Relaxed structures from a DFT study of interstitial P in MoS2 (P63/mmc)

They can include metastable forms and reference structures, such as a clean host or a free molecule. Learned potentials proposed many of the starting structures, and made any amorphous part.

A periodic cell (Mo18PS36, charge -3), relaxed in r2SCAN+rVV10:
55
Lattice="9.5196 0 0 4.7598 8.2442 0 0 0 12.4361" pbc="T T T"
P 14.272 8.235 0.004
S 1.58 0.919 1.639
S 7.956 0.909 1.62
S 9.521 3.655 1.645
S 7.927 6.416 1.639
S 11.109 6.417 1.643
S 4.757 6.472 1.585
S 4.763 0.943 1.652
S 3.196 3.666 1.658
S 6.334 3.662 1.658
Mo 3.169 1.836 3.25
Mo 9.519 1.823 3.218
Mo 7.923 4.569 3.191
Mo 11.11 4.568 3.187
Mo 6.335 7.336 3.207
Mo 9.512 7.345 3.181
Mo 12.697 7.333 3.204
Mo 6.342 1.846 3.254
Mo 4.771 4.57 3.263
S 7.947 6.409 4.739
S 11.085 6.406 4.739
S 1.58 0.911 4.779
S 4.759 0.913 4.776
S 7.937 0.914 4.77
S 3.165 3.673 4.775
S 6.365 3.672 4.779
S 9.522 3.681 4.753
S 4.76 6.423 4.765
S 12.7 7.332 7.649
S 3.192 1.837 7.689
S 6.332 1.833 7.69
S 9.518 1.822 7.663
S 4.757 4.563 7.677
S 7.915 4.572 7.653
S 11.112 4.572 7.655
S 6.341 7.327 7.659
S 9.52 7.328 7.653
Mo 1.582 0.91 9.223
Mo 4.767 0.896 9.247
Mo 7.942 0.905 9.222
Mo 3.168 3.676 9.241
Mo 6.355 3.674 9.24
Mo 9.51 3.674 9.174
Mo 4.758 6.42 9.213
Mo 7.936 6.4 9.178
Mo 11.113 6.41 9.178
S 3.169 1.825 10.786
S 6.351 1.826 10.789
S 9.521 1.794 10.818
S 4.757 4.587 10.785
S 7.942 4.584 10.774
S 11.085 4.582 10.773
S 6.324 7.334 10.808
S 9.518 7.3 10.779
S 12.707 7.33 10.803

A periodic cell (Mo18PS36, charge -1), relaxed in r2SCAN+rVV10:
55
Lattice="9.5196 0 0 4.7598 8.2442 0 0 0 12.4361" pbc="T T T"
S 1.598 0.903 1.401
S 4.758 0.895 1.411
S 7.922 0.901 1.403
S 3.184 3.665 1.419
S 6.335 3.662 1.419
S 9.521 3.667 1.403
S 4.758 6.393 1.419
S 7.942 6.408 1.411
S 11.093 6.408 1.413
Mo 9.517 1.819 2.942
Mo 3.185 1.823 2.952
Mo 6.329 1.82 2.953
Mo 4.758 4.569 2.981
Mo 7.925 4.582 2.952
Mo 11.109 4.581 2.954
Mo 6.352 7.303 2.951
Mo 9.514 7.316 2.983
Mo 12.681 7.303 2.954
S 1.632 0.879 4.45
S 4.76 0.91 4.534
S 7.892 0.883 4.456
S 6.353 3.65 4.531
S 3.17 3.653 4.533
S 9.518 3.707 4.455
S 4.759 6.41 4.531
S 7.927 6.399 4.533
S 11.107 6.402 4.535
S 9.549 1.837 6.376
S 4.76 4.585 7.924
S 9.51 7.325 7.945
S 3.139 1.812 7.963
S 6.373 1.81 7.96
S 7.959 4.57 7.96
S 11.072 4.567 7.962
S 6.347 7.364 7.961
S 12.687 7.365 7.958
P 9.521 1.838 8.267
Mo 4.76 0.93 9.499
Mo 3.177 3.669 9.485
Mo 6.347 3.665 9.487
Mo 4.759 6.421 9.488
Mo 7.915 6.406 9.505
Mo 11.119 6.41 9.499
Mo 1.652 0.881 9.614
Mo 7.874 0.884 9.607
Mo 9.518 3.748 9.611
S 4.76 4.583 11.024
S 9.516 7.325 11.035
S 9.517 1.837 11.117
S 3.227 1.869 11.085
S 6.295 1.862 11.084
S 7.871 4.605 11.085
S 11.164 4.608 11.083
S 6.338 7.269 11.087
S 12.692 7.272 11.084

A periodic cell (Mo18PS36, charge +1), relaxed in r2SCAN+rVV10:
55
Lattice="9.5196 0 0 4.7598 8.2442 0 0 0 12.4361" pbc="T T T"
S 9.519 3.668 1.42
S 1.594 0.906 1.461
S 4.758 0.907 1.48
S 7.925 0.904 1.462
S 3.197 3.648 1.453
S 6.323 3.645 1.452
S 4.76 6.402 1.479
S 7.927 6.433 1.45
S 11.113 6.431 1.451
Mo 3.167 1.823 3.026
Mo 6.344 1.821 3.026
Mo 9.516 1.822 2.987
Mo 4.758 4.565 3.025
Mo 7.9 4.594 2.963
Mo 11.132 4.593 2.963
Mo 6.342 7.322 3.023
Mo 9.516 7.315 3.023
Mo 12.692 7.319 3.023
S 9.519 3.728 4.398
S 1.576 0.915 4.57
S 4.759 0.906 4.584
S 7.942 0.912 4.567
S 3.165 3.663 4.571
S 6.358 3.662 4.571
S 4.761 6.402 4.584
S 7.927 6.401 4.569
S 11.111 6.399 4.569
S 9.507 2.808 6.752
S 3.167 1.792 7.913
S 6.343 1.784 7.915
S 4.759 4.561 7.892
S 7.842 4.652 7.88
S 11.192 4.656 7.896
S 6.358 7.283 7.905
S 9.519 7.316 7.916
S 12.684 7.293 7.913
P 9.519 1.456 8.132
Mo 9.522 3.647 9.328
Mo 3.181 3.641 9.444
Mo 6.346 3.634 9.44
Mo 1.682 0.816 9.539
Mo 7.842 0.827 9.547
Mo 4.755 0.908 9.474
Mo 4.763 6.386 9.47
Mo 7.923 6.393 9.475
Mo 11.119 6.4 9.48
S 9.524 1.818 10.985
S 4.765 4.545 10.998
S 7.963 4.52 10.96
S 11.072 4.522 10.964
S 9.515 7.301 11.026
S 3.201 1.844 11.052
S 6.305 1.839 11.054
S 6.354 7.237 11.068
S 12.692 7.248 11.069

A periodic cell (Mo18PS36, charge +1, atomic moments summing to 1.5 μB), relaxed in r2SCAN+rVV10:
55
Lattice="9.5196 0 0 4.7598 8.2442 0 0 0 12.4361" pbc="T T T"
P 14.273 8.239 0.001
S 1.607 0.937 1.634
S 4.754 0.923 1.611
S 7.965 0.916 1.589
S 3.174 3.66 1.608
S 6.34 3.662 1.591
S 9.517 3.667 1.608
S 7.933 6.411 1.605
S 11.095 6.408 1.605
S 4.767 6.464 1.575
Mo 12.682 7.329 3.15
Mo 3.189 1.844 3.189
Mo 6.336 1.841 3.159
Mo 9.524 1.838 3.175
Mo 4.76 4.574 3.152
Mo 7.917 4.572 3.151
Mo 11.102 4.574 3.157
Mo 6.355 7.335 3.167
Mo 9.51 7.325 3.157
S 1.596 0.922 4.73
S 4.775 0.911 4.724
S 7.927 0.918 4.707
S 3.181 3.686 4.722
S 6.33 3.663 4.708
S 9.513 3.676 4.715
S 4.758 6.414 4.698
S 7.934 6.404 4.712
S 11.101 6.41 4.708
S 3.177 1.834 7.722
S 6.345 1.84 7.717
S 9.521 1.83 7.731
S 4.766 4.568 7.715
S 7.948 4.581 7.721
S 11.098 4.558 7.707
S 6.351 7.326 7.723
S 9.504 7.333 7.705
S 12.684 7.323 7.7
Mo 11.09 6.4 9.24
Mo 1.597 0.915 9.28
Mo 4.768 0.919 9.272
Mo 7.925 0.909 9.263
Mo 3.177 3.67 9.273
Mo 6.362 3.672 9.278
Mo 9.519 3.67 9.277
Mo 4.755 6.406 9.255
Mo 7.943 6.404 9.27
S 3.184 1.836 10.825
S 6.346 1.833 10.824
S 4.762 4.577 10.821
S 7.939 4.582 10.838
S 11.104 4.585 10.822
S 6.316 7.327 10.839
S 9.524 7.321 10.818
S 12.673 7.307 10.796
S 9.512 1.784 10.852

A periodic cell (Mo18PS36, charge -2, atomic moments summing to 0.8 μB), relaxed in r2SCAN+rVV10:
55
Lattice="9.5196 0 0 4.7598 8.2442 0 0 0 12.4361" pbc="T T T"
P 4.753 8.234 0.004
S 4.758 0.938 1.648
S 7.961 0.908 1.615
S 6.331 3.658 1.646
S 9.519 3.657 1.64
S 7.927 6.416 1.635
S 11.102 6.414 1.637
S 4.76 6.47 1.593
S 1.598 0.93 1.656
S 3.188 3.661 1.651
Mo 6.341 1.839 3.237
Mo 9.53 1.828 3.216
Mo 4.763 4.573 3.237
Mo 7.92 4.571 3.183
Mo 11.105 4.569 3.186
Mo 6.348 7.344 3.206
Mo 9.509 7.337 3.184
Mo 12.692 7.334 3.192
Mo 3.177 1.84 3.252
S 9.517 3.681 4.748
S 7.943 6.405 4.74
S 11.088 6.406 4.737
S 1.587 0.915 4.782
S 4.766 0.907 4.772
S 7.938 0.915 4.758
S 3.166 3.682 4.771
S 6.349 3.667 4.763
S 4.761 6.423 4.75
S 12.693 7.329 7.647
S 3.19 1.837 7.692
S 6.336 1.838 7.689
S 9.518 1.821 7.678
S 4.762 4.564 7.682
S 7.93 4.577 7.668
S 11.113 4.563 7.659
S 6.34 7.328 7.671
S 9.513 7.336 7.657
Mo 1.587 0.91 9.236
Mo 4.769 0.905 9.245
Mo 7.931 0.9 9.224
Mo 3.173 3.675 9.243
Mo 6.359 3.673 9.247
Mo 9.517 3.671 9.196
Mo 4.748 6.416 9.215
Mo 7.938 6.406 9.194
Mo 11.103 6.405 9.176
S 3.176 1.829 10.792
S 6.351 1.827 10.794
S 9.518 1.789 10.821
S 4.759 4.586 10.789
S 7.947 4.587 10.784
S 11.093 4.585 10.78
S 6.319 7.334 10.812
S 9.522 7.306 10.782
S 12.685 7.316 10.78

A periodic cell (Mo18PS36, atomic moments summing to 0.8 μB), relaxed in r2SCAN+rVV10:
55
Lattice="9.5196 0 0 4.7598 8.2442 0 0 0 12.4361" pbc="T T T"
S 1.601 0.904 1.429
S 4.755 0.894 1.446
S 7.921 0.9 1.423
S 6.336 3.664 1.446
S 9.523 3.671 1.433
S 4.759 6.391 1.447
S 7.944 6.409 1.441
S 11.093 6.404 1.446
S 3.188 3.664 1.452
Mo 3.183 1.83 2.988
Mo 6.329 1.82 2.977
Mo 9.512 1.817 2.959
Mo 4.76 4.571 3.017
Mo 7.921 4.586 2.981
Mo 11.116 4.577 2.99
Mo 6.351 7.3 2.98
Mo 9.517 7.316 3.016
Mo 12.682 7.304 2.979
S 1.624 0.873 4.469
S 7.892 0.882 4.475
S 9.509 3.711 4.476
S 4.764 0.916 4.56
S 3.175 3.658 4.567
S 6.354 3.653 4.559
S 4.76 6.412 4.559
S 7.927 6.401 4.56
S 11.115 6.402 4.562
S 9.65 1.899 6.364
S 3.149 1.812 7.935
S 6.362 1.809 7.93
S 4.749 4.579 7.904
S 7.944 4.575 7.93
S 11.08 4.575 7.933
S 9.507 7.323 7.917
S 6.346 7.354 7.933
S 12.682 7.36 7.93
P 9.497 1.814 8.248
Mo 4.755 0.925 9.473
Mo 3.167 3.661 9.465
Mo 6.342 3.659 9.46
Mo 4.754 6.422 9.462
Mo 7.913 6.405 9.475
Mo 11.111 6.41 9.472
Mo 1.662 0.886 9.577
Mo 7.859 0.876 9.583
Mo 9.528 3.751 9.568
S 4.756 4.582 10.996
S 9.512 7.323 11.009
S 9.516 1.837 11.079
S 3.22 1.861 11.066
S 6.289 1.86 11.059
S 7.879 4.599 11.05
S 11.151 4.606 11.06
S 6.339 7.273 11.057
S 12.686 7.269 11.06

A periodic cell (Mo18PS36, charge +1), relaxed in r2SCAN+rVV10:
55
Lattice="9.5196 0 0 4.7598 8.2442 0 0 0 12.4361" pbc="T T T"
P 8.709 2.791 1.047
S 9.742 4.502 1.128
S 6.318 3.627 1.544
S 7.83 0.704 1.633
S 1.565 0.897 1.594
S 4.745 0.912 1.586
S 3.209 3.673 1.582
S 4.769 6.395 1.642
S 7.89 6.515 1.57
S 11.2 6.537 1.645
Mo 7.954 4.604 3.023
Mo 9.437 1.721 3.129
Mo 3.156 1.836 3.126
Mo 11.138 4.634 3.099
Mo 6.327 1.783 3.161
Mo 4.781 4.553 3.164
Mo 6.343 7.324 3.181
Mo 9.516 7.343 3.16
Mo 12.717 7.272 3.271
S 9.521 3.644 4.547
S 1.589 0.928 4.706
S 4.723 0.926 4.708
S 3.166 3.651 4.689
S 6.427 3.659 4.658
S 7.952 6.369 4.679
S 7.899 0.895 4.766
S 4.822 6.348 4.772
S 11.071 6.378 4.756
S 3.181 1.829 7.758
S 6.349 1.83 7.766
S 9.522 1.834 7.769
S 4.768 4.58 7.758
S 7.938 4.575 7.767
S 11.106 4.576 7.761
S 6.352 7.325 7.759
S 9.52 7.327 7.761
S 12.697 7.332 7.763
Mo 1.604 0.913 9.31
Mo 4.766 0.916 9.317
Mo 7.938 0.92 9.323
Mo 3.189 3.662 9.306
Mo 6.35 3.664 9.317
Mo 9.528 3.668 9.324
Mo 4.768 6.415 9.314
Mo 7.939 6.416 9.314
Mo 11.114 6.418 9.311
S 11.137 4.58 10.848
S 3.181 1.83 10.87
S 6.34 1.829 10.873
S 9.544 1.821 10.859
S 4.761 4.581 10.868
S 7.923 4.585 10.865
S 6.35 7.325 10.869
S 9.523 7.325 10.871
S 12.696 7.324 10.869

A periodic cell (Mo18PS36, charge +1), relaxed in r2SCAN+rVV10:
55
Lattice="9.5196 0 0 4.7598 8.2442 0 0 0 12.4361" pbc="T T T"
S 9.5 3.643 1.442
S 1.575 0.898 1.47
S 4.752 0.895 1.477
S 7.912 0.904 1.479
S 3.19 3.639 1.462
S 6.34 3.636 1.47
S 4.763 6.411 1.473
S 7.922 6.405 1.47
S 11.102 6.422 1.475
Mo 3.163 1.787 3.021
Mo 6.332 1.813 3.045
Mo 9.504 1.811 3.013
Mo 4.772 4.585 3.012
Mo 7.918 4.564 3.01
Mo 11.088 4.553 2.97
Mo 6.339 7.315 3.042
Mo 9.489 7.32 3.029
Mo 12.71 7.316 3.029
S 3.198 3.623 4.525
S 9.503 3.645 4.529
S 1.573 0.901 4.593
S 4.745 0.897 4.597
S 7.935 0.909 4.591
S 6.35 3.66 4.584
S 4.766 6.402 4.597
S 7.918 6.393 4.593
S 11.092 6.418 4.559
P 11.628 4.841 6.074
S 3.148 1.847 7.912
S 6.315 1.831 7.904
S 9.491 1.845 7.908
S 4.729 4.573 7.923
S 7.912 4.575 7.909
S 6.316 7.329 7.902
S 9.502 7.33 7.918
S 12.653 7.334 7.926
S 11.085 4.61 8.137
Mo 1.562 0.928 9.458
Mo 4.726 0.918 9.461
Mo 7.916 0.924 9.463
Mo 9.458 3.649 9.512
Mo 3.192 3.652 9.528
Mo 6.325 3.672 9.463
Mo 4.732 6.415 9.463
Mo 7.911 6.413 9.46
Mo 11.086 6.474 9.539
S 3.147 1.805 11.037
S 6.317 1.832 11.008
S 9.493 1.812 11.032
S 4.762 4.59 11.043
S 7.884 4.59 11.033
S 6.322 7.332 11.004
S 9.462 7.351 11.042
S 12.695 7.353 11.046
S 11.077 4.583 11.064

A periodic cell (Mo38PS76, atomic moments summing to 0.8 μB), relaxed in r2SCAN+rVV10:
115
Lattice="-11.1062 -8.2442 0 1.5866 -13.7404 0 -3.1732 -5.4962 12.4361" pbc="T T T"
S -7.908 -21.089 1.509
S -9.524 -18.294 1.512
S -0.026 -12.844 1.505
S -11.11 -10.119 1.544
S -1.623 -10.064 1.545
S -6.317 -18.309 1.555
S -4.759 -15.575 1.608
S -1.611 -15.604 1.579
S -7.922 -15.542 1.583
S -9.514 -12.829 1.605
S -6.342 -12.829 1.613
S -3.207 -12.838 1.581
S -7.901 -10.108 1.576
S -4.763 -10.081 1.605
S -6.312 -7.341 1.58
S -3.175 -7.323 1.605
S -0.012 -7.291 1.574
S -4.751 -4.588 1.61
S -1.595 -4.586 1.605
Mo -9.526 -20.16 3.03
Mo -6.328 -20.149 3.086
Mo -7.917 -17.395 3.087
Mo -0.006 -14.675 3.08
Mo -11.107 -11.917 3.148
Mo -1.602 -11.911 3.081
Mo -9.515 -9.194 3.075
Mo -3.177 -9.16 3.148
Mo -0.024 -9.143 3.075
Mo -4.754 -17.407 3.154
Mo -9.52 -14.658 3.15
Mo -6.341 -14.656 3.165
Mo -3.171 -14.66 3.152
Mo -7.927 -11.916 3.162
Mo -4.761 -11.91 3.163
Mo -6.345 -9.164 3.151
Mo -4.755 -6.416 3.163
Mo -1.589 -6.41 3.159
Mo -3.173 -3.67 3.164
S -7.909 -21.11 4.551
S -9.54 -18.283 4.552
S -0.021 -12.842 4.572
S -6.364 -18.335 4.673
S -3.176 -18.323 4.723
S -11.107 -15.595 4.691
S -7.933 -15.597 4.695
S -4.75 -15.578 4.718
S -1.564 -15.56 4.695
S -9.523 -12.831 4.714
S -6.342 -12.828 4.727
S -3.148 -12.818 4.696
S -11.106 -10.062 4.665
S -7.95 -10.072 4.692
S -4.759 -10.073 4.715
S -1.571 -10.09 4.666
S -6.365 -7.323 4.695
S -3.17 -7.338 4.718
S -1.581 -4.581 4.719
S -9.309 -20.034 6.433
S -4.798 -17.417 7.901
S -1.595 -17.39 7.875
S -12.686 -14.66 7.876
S -9.524 -14.67 7.903
S -6.362 -14.665 7.882
S -3.168 -14.645 7.896
S -11.108 -11.876 7.895
S -7.945 -11.893 7.88
S -4.755 -11.904 7.878
S -3.157 -9.174 7.897
S -6.366 -9.148 7.904
S -4.778 -6.418 7.881
S -11.1 -22.851 7.968
S -6.387 -20.167 7.987
S -11.074 -17.429 7.979
S -7.97 -17.424 7.988
S -1.547 -11.918 7.968
S -9.527 -9.11 7.981
P -9.539 -20.158 8.325
Mo -3.177 -18.321 9.431
Mo -4.765 -15.566 9.438
Mo -12.702 -12.822 9.428
Mo -9.524 -12.824 9.439
Mo -6.353 -12.821 9.426
Mo -4.769 -10.075 9.44
Mo -3.176 -7.322 9.431
Mo -9.525 -23.82 9.499
Mo -12.705 -18.316 9.499
Mo -6.348 -18.318 9.512
Mo -11.122 -15.56 9.471
Mo -7.927 -15.559 9.478
Mo -1.595 -15.581 9.464
Mo -3.191 -12.815 9.466
Mo -7.935 -10.089 9.474
Mo -6.336 -7.322 9.479
Mo -11.192 -21.112 9.637
Mo -7.855 -21.103 9.648
Mo -9.516 -18.229 9.647
S -4.733 -17.384 11.006
S -1.598 -17.423 10.989
S -3.193 -14.659 11.003
S -12.716 -14.635 10.993
S -9.527 -14.633 11.011
S -6.332 -14.63 10.998
S -11.114 -11.94 11.003
S -7.93 -11.932 10.997
S -4.79 -11.901 10.995
S -6.336 -9.171 11.013
S -3.206 -9.139 11.003
S -4.737 -6.401 10.997
S -11.131 -22.99 11.093
S -7.915 -22.986 11.099
S -12.789 -20.12 11.094
S -6.261 -20.125 11.111
S -11.177 -17.339 11.097
S -7.872 -17.336 11.11
S -9.525 -20.15 11.157

A periodic cell (Mo38PS76, charge -1), relaxed in r2SCAN+rVV10:
115
Lattice="-11.1062 -8.2442 0 1.5866 -13.7404 0 -3.1732 -5.4962 12.4361" pbc="T T T"
S -7.91 -21.088 1.544
S -9.524 -18.298 1.547
S -0.026 -12.845 1.547
S -6.316 -18.309 1.591
S -4.762 -15.575 1.65
S -1.615 -15.608 1.618
S -7.925 -15.538 1.62
S -9.516 -12.828 1.647
S -3.212 -12.841 1.621
S -11.108 -10.118 1.586
S -7.902 -10.108 1.616
S -4.761 -10.084 1.645
S -1.618 -10.065 1.588
S -6.308 -7.346 1.614
S -3.174 -7.326 1.646
S -0.012 -7.294 1.617
S -4.751 -4.592 1.65
S -1.595 -4.589 1.647
S -6.346 -12.829 1.655
Mo -9.52 -20.158 3.074
Mo -6.327 -20.159 3.115
Mo -7.925 -17.394 3.116
Mo -0.009 -14.678 3.116
Mo -1.605 -11.913 3.119
Mo -9.511 -9.182 3.114
Mo -0.012 -9.148 3.117
Mo -4.757 -17.411 3.19
Mo -9.521 -14.659 3.19
Mo -6.345 -14.657 3.205
Mo -3.174 -14.663 3.191
Mo -11.108 -11.917 3.189
Mo -7.931 -11.916 3.203
Mo -4.764 -11.911 3.204
Mo -6.345 -9.165 3.189
Mo -3.175 -9.163 3.188
Mo -4.756 -6.42 3.201
Mo -1.59 -6.413 3.202
Mo -3.175 -3.675 3.204
S -7.902 -21.094 4.597
S -9.52 -18.288 4.599
S -0.03 -12.849 4.602
S -6.371 -18.341 4.705
S -11.104 -15.6 4.734
S -7.937 -15.601 4.734
S -1.568 -15.565 4.734
S -3.152 -12.821 4.735
S -11.106 -10.055 4.704
S -7.952 -10.067 4.732
S -1.564 -10.095 4.706
S -6.368 -7.326 4.733
S -3.18 -18.328 4.761
S -4.755 -15.583 4.757
S -9.525 -12.831 4.756
S -6.347 -12.828 4.769
S -4.759 -10.074 4.756
S -3.171 -7.341 4.76
S -1.582 -4.581 4.761
S -9.512 -20.15 6.521
S -1.583 -17.379 7.94
S -12.678 -14.661 7.939
S -6.354 -14.662 7.944
S -7.942 -11.886 7.944
S -4.744 -11.898 7.944
S -4.777 -6.411 7.941
S -4.79 -17.409 7.962
S -9.518 -14.673 7.967
S -3.152 -14.634 7.966
S -11.101 -11.869 7.962
S -3.148 -9.171 7.963
S -6.368 -9.14 7.968
S -11.091 -22.83 8.055
S -7.947 -22.828 8.058
S -6.41 -20.164 8.058
S -11.058 -17.443 8.056
S -7.98 -17.439 8.057
S -1.526 -11.918 8.056
P -9.521 -20.144 8.403
Mo -3.169 -18.314 9.491
Mo -11.117 -15.563 9.538
Mo -7.919 -15.56 9.54
Mo -4.755 -15.56 9.501
Mo -1.584 -15.576 9.537
Mo -12.694 -12.821 9.492
Mo -9.517 -12.823 9.502
Mo -6.346 -12.816 9.488
Mo -3.184 -12.805 9.539
Mo -7.935 -10.082 9.541
Mo -4.766 -10.067 9.503
Mo -6.338 -7.312 9.54
Mo -3.174 -7.318 9.492
Mo -9.517 -23.818 9.574
Mo -12.7 -18.309 9.574
Mo -6.339 -18.309 9.575
Mo -11.18 -21.102 9.738
Mo -7.86 -21.102 9.742
Mo -9.519 -18.23 9.74
S -4.721 -17.376 11.068
S -1.589 -17.423 11.054
S -3.186 -14.653 11.071
S -12.713 -14.634 11.055
S -9.518 -14.635 11.072
S -6.325 -14.626 11.058
S -11.107 -11.944 11.068
S -7.925 -11.93 11.059
S -4.789 -11.892 11.06
S -6.334 -9.16 11.074
S -3.209 -9.129 11.069
S -4.734 -6.394 11.056
S -11.123 -22.994 11.171
S -7.912 -22.995 11.176
S -12.791 -20.109 11.175
S -6.248 -20.109 11.176
S -11.184 -17.331 11.175
S -7.854 -17.328 11.176
S -9.52 -20.145 11.254

A periodic cell (Mo38PS76, charge +1), relaxed in r2SCAN+rVV10:
115
Lattice="-11.1062 -8.2442 0 1.5866 -13.7404 0 -3.1732 -5.4962 12.4361" pbc="T T T"
S -9.524 -18.302 1.498
S -7.913 -15.51 1.545
S -0.023 -7.265 1.549
S -7.919 -21.08 1.576
S -6.298 -18.326 1.559
S -4.743 -15.56 1.607
S -1.589 -15.573 1.621
S -9.519 -12.789 1.605
S -6.341 -12.798 1.616
S -3.188 -12.822 1.612
S -0.016 -12.836 1.575
S -11.107 -10.077 1.612
S -7.929 -10.075 1.617
S -4.776 -10.074 1.616
S -1.638 -10.08 1.555
S -6.336 -7.332 1.614
S -3.19 -7.315 1.61
S -4.744 -4.577 1.622
S -1.594 -4.555 1.616
Mo -7.901 -17.364 3.042
Mo -0.035 -9.119 3.042
Mo -9.521 -20.137 3.085
Mo -6.347 -20.142 3.14
Mo -9.52 -14.641 3.122
Mo -6.34 -14.637 3.148
Mo -1.588 -11.896 3.138
Mo -4.753 -17.397 3.155
Mo -3.17 -14.647 3.173
Mo 0.001 -14.65 3.159
Mo -11.108 -11.899 3.173
Mo -7.932 -11.9 3.175
Mo -4.76 -11.898 3.178
Mo -9.521 -9.155 3.158
Mo -6.351 -9.154 3.178
Mo -3.182 -9.152 3.153
Mo -4.763 -6.405 3.175
Mo -1.594 -6.393 3.151
Mo -3.173 -3.655 3.183
S -9.52 -18.215 4.476
S -7.949 -21.042 4.68
S -6.375 -18.297 4.674
S -3.182 -18.313 4.733
S -11.104 -15.578 4.666
S -7.935 -15.578 4.664
S -4.765 -15.567 4.717
S -1.581 -15.557 4.733
S -9.521 -12.837 4.716
S -6.346 -12.824 4.729
S -3.157 -12.808 4.722
S 0.014 -12.797 4.678
S -11.106 -10.063 4.724
S -7.943 -10.067 4.731
S -4.754 -10.065 4.731
S -1.56 -10.052 4.673
S -6.363 -7.313 4.724
S -3.168 -7.326 4.719
S -1.584 -4.58 4.731
S -9.532 -19.203 6.811
S -11.128 -22.945 7.942
S -6.35 -20.185 7.927
S -4.75 -17.412 7.885
S -1.59 -17.411 7.896
S -11.204 -17.307 7.893
S -7.836 -17.308 7.893
S -3.172 -14.662 7.908
S -12.701 -14.633 7.886
S -9.518 -14.637 7.892
S -6.332 -14.64 7.887
S -11.105 -11.9 7.917
S -7.931 -11.912 7.901
S -4.76 -11.911 7.893
S -1.585 -11.939 7.927
S -9.501 -9.203 7.943
S -6.351 -9.171 7.908
S -3.185 -9.167 7.884
S -4.76 -6.424 7.885
P -9.522 -20.528 8.197
Mo -9.519 -18.316 9.334
Mo -12.709 -18.324 9.446
Mo -6.33 -18.328 9.447
Mo -3.172 -18.335 9.446
Mo -4.762 -15.578 9.449
Mo -3.171 -7.329 9.441
Mo -9.52 -23.841 9.504
Mo -1.604 -15.607 9.482
Mo -11.121 -15.543 9.456
Mo -7.914 -15.545 9.457
Mo -12.699 -12.828 9.459
Mo -9.515 -12.829 9.463
Mo -6.343 -12.827 9.453
Mo -3.193 -12.824 9.468
Mo -7.917 -10.11 9.485
Mo -4.76 -10.081 9.452
Mo -6.327 -7.332 9.465
Mo -11.222 -21.163 9.581
Mo -7.819 -21.161 9.58
S -9.519 -20.144 11.011
S -11.084 -17.417 10.957
S -7.952 -17.418 10.958
S -4.756 -17.409 11.002
S -1.605 -17.437 11.02
S -12.702 -14.657 11.012
S -9.517 -14.661 11.018
S -6.337 -14.654 11.013
S -3.197 -14.664 11.017
S -11.107 -11.941 11.029
S -7.92 -11.937 11.026
S -4.775 -11.904 11.014
S -6.324 -9.166 11.021
S -3.174 -9.154 11.002
S -4.74 -6.418 11.007
S -11.131 -22.993 11.089
S -7.907 -22.989 11.091
S -12.76 -20.122 11.064
S -6.277 -20.125 11.066

A periodic cell (Mo18PS36, charge +1), relaxed in r2SCAN+rVV10:
55
Lattice="9.5196 0 0 4.7598 8.2442 0 0 0 12.4361" pbc="T T T"
P 14.269 8.234 0.005
S 1.541 0.902 1.573
S 4.785 0.931 1.592
S 7.937 0.915 1.576
S 3.195 3.675 1.586
S 6.351 3.667 1.591
S 9.52 3.68 1.591
S 4.749 6.447 1.561
S 7.95 6.408 1.587
S 11.105 6.413 1.593
Mo 3.181 1.837 3.122
Mo 9.501 1.842 3.143
Mo 7.927 4.579 3.144
Mo 11.11 4.572 3.139
Mo 6.349 7.316 3.132
Mo 9.516 7.332 3.141
Mo 12.684 7.334 3.146
Mo 6.337 1.856 3.175
Mo 4.773 4.568 3.159
S 1.594 0.921 4.671
S 4.749 0.919 4.702
S 7.934 0.923 4.706
S 3.178 3.658 4.693
S 6.345 3.674 4.717
S 9.526 3.677 4.7
S 4.766 6.417 4.691
S 7.941 6.417 4.696
S 11.102 6.408 4.698
S 3.176 1.837 7.731
S 6.337 1.828 7.732
S 9.512 1.825 7.737
S 4.751 4.569 7.73
S 7.933 4.568 7.712
S 11.1 4.587 7.736
S 6.344 7.32 7.723
S 9.533 7.326 7.726
S 12.687 7.323 7.761
Mo 1.594 0.91 9.284
Mo 4.763 0.913 9.288
Mo 7.93 0.93 9.298
Mo 3.168 3.673 9.291
Mo 6.35 3.665 9.285
Mo 9.507 3.674 9.271
Mo 4.779 6.401 9.288
Mo 7.944 6.389 9.254
Mo 11.098 6.407 9.309
S 3.173 1.831 10.835
S 6.328 1.838 10.843
S 4.759 4.563 10.839
S 7.928 4.577 10.837
S 11.082 4.569 10.845
S 6.352 7.325 10.846
S 9.495 7.314 10.838
S 9.53 1.804 10.862
S 12.74 7.347 10.86

A periodic cell (Mo18PS36, charge +1), relaxed in HSE06:
55
Lattice="9.5196 0 0 4.7598 8.2442 0 0 0 12.4361" pbc="T T T"
S 9.518 3.666 1.44
S 1.592 0.907 1.481
S 4.757 0.906 1.501
S 7.925 0.904 1.482
S 3.197 3.646 1.474
S 6.321 3.643 1.473
S 4.76 6.402 1.5
S 7.925 6.433 1.47
S 11.113 6.431 1.47
Mo 3.164 1.822 3.024
Mo 6.343 1.819 3.024
Mo 9.514 1.824 2.989
Mo 4.757 4.564 3.022
Mo 7.903 4.591 2.961
Mo 11.127 4.589 2.962
Mo 6.341 7.324 3.022
Mo 9.515 7.312 3.02
Mo 12.69 7.32 3.021
S 9.518 3.728 4.393
S 7.942 0.913 4.548
S 3.163 3.663 4.545
S 6.358 3.661 4.545
S 7.925 6.398 4.543
S 11.111 6.396 4.544
S 1.574 0.917 4.551
S 4.758 0.903 4.558
S 4.761 6.402 4.558
S 9.506 2.805 6.78
S 3.168 1.792 7.937
S 6.344 1.784 7.939
S 4.761 4.563 7.916
S 7.841 4.653 7.899
S 11.196 4.657 7.912
S 6.36 7.284 7.929
S 9.52 7.317 7.94
S 12.683 7.294 7.937
P 9.519 1.455 8.145
Mo 9.524 3.656 9.317
Mo 3.183 3.643 9.444
Mo 6.348 3.637 9.441
Mo 1.684 0.814 9.541
Mo 7.843 0.826 9.549
Mo 4.756 0.91 9.476
Mo 4.765 6.389 9.473
Mo 7.924 6.391 9.475
Mo 11.119 6.398 9.48
S 7.965 4.52 10.938
S 11.071 4.522 10.942
S 3.203 1.846 11.031
S 6.304 1.841 11.033
S 9.525 1.824 10.956
S 4.766 4.546 10.979
S 6.356 7.235 11.049
S 12.692 7.245 11.05
S 9.516 7.303 11.004
